Relaxed structures: ReSTe

In ReSTe, every Re atom was replaced by Mo or W. Each began in the structure of ReSTe, and the atoms and the lattice relaxed within its symmetry.

WSTe (R3m), held on the lattice of ReSTe, relaxed in PBE+D3(BJ) (VASP):
{"group": "R3m", "cell": {"a": 3.237, "c": 19.671}, "sites": [["S", "3a", 0, 0, 0.2483], ["Te", "3a", 0, 0, 0.4255], ["W", "3a", 0, 0, 0.9921]]}
